Relaxed structures: GaAlAs2

A uniaxial stress strained GaAlAs2 along [001]. Positive strain is tensile. The atoms and the rest of the lattice relaxed, so that the only stress is the imposed one.

GaAlAs2 (P-4m2), relaxed in AM05 (VASP):
{"group": "P-4m2", "cell": {"a": 4.019, "c": 5.672}, "sites": [["Al", "1a", 0, 0, 0], ["As", "2g", 0, 0.5, 0.25], ["Ga", "1c", 0.5, 0.5, 0.5]]}

GaAlAs2 (P-4m2), -0.8% uniaxial strain along [001], relaxed in PBEsol (Quantum ESPRESSO):
{"group": "P-4m2", "cell": {"a": 4.022, "c": 5.614}, "sites": [["Al", "1a", 0, 0, 0], ["As", "2g", 0, 0.5, 0.2495], ["Ga", "1c", 0.5, 0.5, 0.5]]}

GaAlAs2 (P-4m2), -0.8% uniaxial strain along [001], relaxed in AM05 (VASP):
{"group": "P-4m2", "cell": {"a": 4.029, "c": 5.626}, "sites": [["Al", "1a", 0, 0, 0], ["As", "2g", 0, 0.5, 0.2498], ["Ga", "1c", 0.5, 0.5, 0.5]]}

GaAlAs2 (P-4m2), -0.8% uniaxial strain along [001], relaxed in r2SCAN (VASP):
{"group": "P-4m2", "cell": {"a": 4.023, "c": 5.62}, "sites": [["Al", "1a", 0, 0, 0], ["As", "2g", 0, 0.5, 0.249], ["Ga", "1c", 0.5, 0.5, 0.5]]}

GaAlAs2 (P-4m2), +0.8% uniaxial strain along [001], relaxed in PBEsol (Quantum ESPRESSO):
{"group": "P-4m2", "cell": {"a": 4.001, "c": 5.705}, "sites": [["Al", "1a", 0, 0, 0], ["As", "2g", 0, 0.5, 0.2498], ["Ga", "1c", 0.5, 0.5, 0.5]]}

GaAlAs2 (P-4m2), +0.8% uniaxial strain along [001], relaxed in AM05 (VASP):
{"group": "P-4m2", "cell": {"a": 4.009, "c": 5.717}, "sites": [["Al", "1a", 0, 0, 0], ["As", "2g", 0, 0.5, 0.2501], ["Ga", "1c", 0.5, 0.5, 0.5]]}

GaAlAs2 (P-4m2), +0.8% uniaxial strain along [001], relaxed in r2SCAN (VASP):
{"group": "P-4m2", "cell": {"a": 4.004, "c": 5.711}, "sites": [["Al", "1a", 0, 0, 0], ["As", "2g", 0, 0.5, 0.2492], ["Ga", "1c", 0.5, 0.5, 0.5]]}

GaAlAs2 (P-4m2), +1.6% uniaxial strain along [001], relaxed in PBEsol (Quantum ESPRESSO):
{"group": "P-4m2", "cell": {"a": 3.991, "c": 5.75}, "sites": [["Al", "1a", 0, 0, 0], ["As", "2g", 0, 0.5, 0.2499], ["Ga", "1c", 0.5, 0.5, 0.5]]}

GaAlAs2 (P-4m2), +1.6% uniaxial strain along [001], relaxed in AM05 (VASP):
{"group": "P-4m2", "cell": {"a": 3.999, "c": 5.762}, "sites": [["Al", "1a", 0, 0, 0], ["As", "2g", 0, 0.5, 0.2501], ["Ga", "1c", 0.5, 0.5, 0.5]]}

GaAlAs2 (P-4m2), +1.6% uniaxial strain along [001], relaxed in r2SCAN (VASP):
{"group": "P-4m2", "cell": {"a": 3.994, "c": 5.756}, "sites": [["Al", "1a", 0, 0, 0], ["As", "2g", 0, 0.5, 0.2493], ["Ga", "1c", 0.5, 0.5, 0.5]]}

GaAlAs2 (P-4m2), +1.6% uniaxial strain along [001], other dimensions held, relaxed in PBEsol (Quantum ESPRESSO):
{"group": "P-4m2", "cell": {"a": 4.011, "c": 5.75}, "sites": [["Al", "1a", 0, 0, 0], ["As", "2g", 0, 0.5, 0.2498], ["Ga", "1c", 0.5, 0.5, 0.5]]}

GaAlAs2 (P-4m2), +1.6% uniaxial strain along [001], other dimensions held, relaxed in AM05 (VASP):
{"group": "P-4m2", "cell": {"a": 4.019, "c": 5.762}, "sites": [["Al", "1a", 0, 0, 0], ["As", "2g", 0, 0.5, 0.2501], ["Ga", "1c", 0.5, 0.5, 0.5]]}

GaAlAs2 (P-4m2), +1.6% uniaxial strain along [001], other dimensions held, relaxed in r2SCAN (VASP):
{"group": "P-4m2", "cell": {"a": 4.013, "c": 5.756}, "sites": [["Al", "1a", 0, 0, 0], ["As", "2g", 0, 0.5, 0.2492], ["Ga", "1c", 0.5, 0.5, 0.5]]}
